Crystal record: Zr2RuPtNi2Si4 (C222)

This crystal was modelled from ZrRuNiSi2 (I-4m2; itself made from Co2HfSi2 by substitution) by replacing 50% of the Ru by Pt in an ordered pattern.

How was it computed?
The geometry is from PBE (420 eV cutoff) under symmetry constraints. Values from the machine-learned potential MACE-MPA-0 and r2SCAN follow a separate relaxation.

Computing times, on virtual CPUs of a shared Intel Xeon (Granite Rapids) server
Method | k-points | One run
PBE | 5×6×6 | 2.7 min on 1 CPU
r2SCAN | 5×6×6 | 1.8 min on 1 CPU
MACE-MPA-0 | n/a | 1 s on 1 CPU
One run is the wall time to compute the 10-atom cell from scratch, at fixed geometry with those k-points, plus any analysis of its bands, orbitals and charges, which differs between methods.

The density of states is a broadened average over interpolated bands, and can be 20% or more from the value at the Fermi level itself. The properties listed below are for a state with no moment on Ni.

Where are the atoms?
The crystal is orthorhombic (C222). Its primitive cell in POSCAR format:
Zr2RuPtNi2Si4
1.0
-3.8419 3.8419 0
3.8387 3.8387 0
1.9193 1.9193 -5.0413
Si Ni Zr Pt Ru
4 2 2 1 1
Direct
0.504 0.8906 0.2298
0.996 0.3796 0.2298
0.996 0.6204 0.7702
0.504 0.1094 0.7702
0.25 0 0.5
0.75 0.5 0.5
0.9954 0 0
0.5046 0.5 0
0.25 0.5 0.5
0.75 0 0.5

What does the calculation predict?
Formation energy (eV/atom): PBE gives −0.825, MACE-MPA-0 gives −0.830, r2SCAN gives −0.865
Volume per atom (Å³): PBE gives 14.87, MACE-MPA-0 gives 14.79, r2SCAN gives 14.62
Bulk modulus (GPa): PBE gives 179, MACE-MPA-0 gives 184
Density of states within 0.4 eV of E_F (states/eV per atom): PBE gives 0.53, r2SCAN gives 0.48
Shear modulus (GPa): PBE gives 84, MACE-MPA-0 gives 77

It has no band gap in PBE, and the states at the Fermi level are mainly Zr d and Ni d.

What is known of its stability?
At 0 K, PBE finds no imaginary vibration at the zone centre. Its PBE energy of mixing from ZrRuNiSi2 and ZrPtNiSi2 in the I-4m2 structure is −8 meV/atom.